Crystal record: Zn3MnO4 (Pmmm)

This crystal was derived from Mg3MnO4 (Pmmm) by replacing Mg by Zn.

The geometry is from PBEsol (our DFT code, 420 eV cutoff) under symmetry constraints. Values from the hybrid HSE06 (our DFT code) and the machine-learned potential MACE-MPA-0 follow a separate relaxation.

Computing times, on virtual CPUs of a shared Intel Xeon server
Method | k-points | One run
PBEsol (our DFT code) | 6×6×5 | 2.2 min on 1 CPU
r2SCAN (our DFT code) | 6×6×5 | 80 s on 1 CPU
TASK (GPAW) | 6×6×5 | not given
HISS (our DFT code) | 6×6×5 | 81 s on 12 CPUs
HSE06 (our DFT code) | 6×6×5 | 78 s on 12 CPUs
HSE06 (VASP) | 4×4×3 | not given
MACE-MPA-0 | n/a | 1 s on 1 CPU
PBEsol+DMFT (w2dynamics) | 12×8×6 | not given
One run is the wall time to compute the 16-atom cell from scratch, at fixed geometry with those k-points, plus any analysis of its bands, orbitals and charges, which differs between methods. DMFT's k-points and times are for primitive cells, which can have fewer atoms, and one run covers its bands and all the iterations of its loop.

The formation energy's elemental references include antiferromagnetic fcc Mn. Bulk Zn3MnO4 was computed with one antiparallel order, which can lower its symmetry. At its relaxed geometry under PBEsol, the parallel order ends about 75 meV per magnetic atom higher, and no other order was tried.

The crystal is orthorhombic (Pmmm). Its 16-atom cell in extended XYZ format, in Å:
16
Lattice="0 -3.0201 -4.3293 0 -3.0201 4.3293 -6.0779 0 0" pbc="T T T"
O 0 -3.02 -2.165
O -3.039 -3.02 -2.165
O -4.589 -4.53 0
O -1.489 -4.53 0
O 0 -3.02 2.165
O -3.039 -3.02 2.165
O -4.589 -1.51 0
O -1.489 -1.51 0
Zn 0 0 0
Zn -4.576 -1.51 -2.165
Zn -1.502 -1.51 -2.165
Zn 0 -3.02 0
Zn -4.576 -1.51 2.165
Zn -1.502 -1.51 2.165
Mn -3.039 0 0
Mn -3.039 -3.02 0

At 0 K, r2SCAN in our DFT code finds no imaginary vibration at the zone centre.

Method | Band gap (eV) | Formation energy (eV/atom) | Volume per atom (Å³) | Bulk modulus (GPa)
PBEsol | 0.00 | −1.314 | 9.93 | 181
HSE06 | 1.28 | −1.520 | 10.05 | n/a
MACE-MPA-0 | n/a | n/a | 10.59 | 167

It has no band gap in PBEsol. The hybrid HISS in our DFT code disagrees on the band gap, giving 2.46 eV. Dynamical mean-field theory (PBEsol+DMFT in w2dynamics; U = 6.8 eV and J = 0.76 eV on Mn d; a static U of 8 eV on O p) describes the paramagnet at 600 K. Such results depend on U and J, and a gap is typically 0.6 eV off. The paramagnet is an insulator, whose gap is set by a wide band with few states. It has a gap of about 1.6 eV and unscreened d moments of up to 4.8 μB.